Relaxed structures: UCu2Ge2

Films of UCu2Ge2 with (100) faces were cut to different thicknesses. Each has the bulk's composition, and bare surfaces. The in-plane lattice was held at the bulk's, and all atoms relaxed.

The (100) surface of UCu2Ge2 (I4/mmm), 4.0 Å film, spin-polarized, relaxed in PBEsol:
10
Lattice="10.2794 0 0 0 3.9719 0 0 0 14.986" pbc="T T F"
Ge 1.465 1.986 6.26
Ge 8.815 1.986 6.26
Cu 2.745 0 6.508
Cu 7.534 0 6.508
U 5.14 1.986 7.093
U 0 0 7.893
Cu 2.395 1.986 8.478
Cu 7.885 1.986 8.478
Ge 3.675 0 8.726
Ge 6.604 0 8.726

The (100) surface of UCu2Ge2 (I4/mmm), 4.0 Å film, spin-polarized, relaxed in r2SCAN:
10
Lattice="10.3103 0 0 0 4.0728 0 0 0 14.986" pbc="T T F"
Ge 1.418 2.036 6.325
Ge 8.893 2.036 6.325
Cu 2.634 0 6.515
Cu 7.676 0 6.515
U 5.155 2.036 6.883
U 0 0 8.103
Cu 2.521 2.036 8.471
Cu 7.789 2.036 8.471
Ge 3.737 0 8.661
Ge 6.573 0 8.661

The (100) surface of UCu2Ge2 (I4/mmm), 6.0 Å film, spin-polarized, relaxed in PBEsol:
15
Lattice="10.2794 0 0 0 3.9719 0 0 0 16.972" pbc="T T F"
Ge 1.239 1.986 6.354
Ge 9.041 1.986 6.354
Cu 2.511 0 6.557
Cu 7.769 0 6.557
U 5.14 1.986 6.692
U 0 0 8.486
Ge 3.871 0 8.486
Ge 6.408 0 8.486
Cu 2.441 1.986 8.486
Cu 7.838 1.986 8.486
U 5.14 1.986 10.28
Cu 2.511 0 10.415
Cu 7.769 0 10.415
Ge 1.239 1.986 10.618
Ge 9.041 1.986 10.618

The (100) surface of UCu2Ge2 (I4/mmm), 6.0 Å film, spin-polarized, relaxed in r2SCAN:
15
Lattice="10.3103 0 0 0 4.0728 0 0 0 16.972" pbc="T T F"
Ge 1.233 2.036 6.302
Ge 9.077 2.036 6.302
Cu 2.451 0 6.56
Cu 7.86 0 6.56
U 5.155 2.036 6.636
U 0 0 8.486
Ge 3.843 0 8.486
Ge 6.467 0 8.486
Cu 2.451 2.036 8.486
Cu 7.859 2.036 8.486
U 5.155 2.036 10.336
Cu 2.451 0 10.412
Cu 7.86 0 10.412
Ge 1.233 2.036 10.67
Ge 9.077 2.036 10.67

The (100) surface of UCu2Ge2 (I4/mmm), 7.9 Å film, spin-polarized, relaxed in PBEsol:
20
Lattice="10.2794 0 0 0 3.9719 0 0 0 18.9579" pbc="T T F"
Ge 1.262 1.986 6.339
Ge 9.017 1.986 6.339
Cu 2.532 0 6.582
Cu 7.748 0 6.582
U 5.14 1.986 6.674
U 0 0 8.425
Cu 2.527 1.986 8.441
Cu 7.752 1.986 8.441
Ge 3.903 0 8.519
Ge 6.376 0 8.519
Ge 1.236 1.986 10.439
Ge 9.043 1.986 10.439
Cu 2.612 0 10.517
Cu 7.667 0 10.517
U 5.14 1.986 10.533
U 0 0 12.284
Cu 2.608 1.986 12.376
Cu 7.671 1.986 12.376
Ge 3.878 0 12.619
Ge 6.402 0 12.619

The (100) surface of UCu2Ge2 (I4/mmm), 7.9 Å film, spin-polarized, relaxed in r2SCAN:
20
Lattice="10.3103 0 0 0 4.0728 0 0 0 18.9579" pbc="T T F"
Ge 1.266 2.036 6.277
Ge 9.045 2.036 6.277
Cu 2.471 0 6.573
Cu 7.84 0 6.573
U 5.155 2.036 6.571
U 0 0 8.415
Cu 2.541 2.036 8.419
Cu 7.769 2.036 8.419
Ge 3.896 0 8.477
Ge 6.414 0 8.477
Cu 2.614 0 10.539
Cu 7.696 0 10.539
Ge 1.259 2.036 10.481
U 5.155 2.036 10.543
Ge 9.052 2.036 10.481
U 0 0 12.387
Cu 2.684 2.036 12.385
Cu 7.626 2.036 12.385
Ge 3.889 0 12.681
Ge 6.421 0 12.681
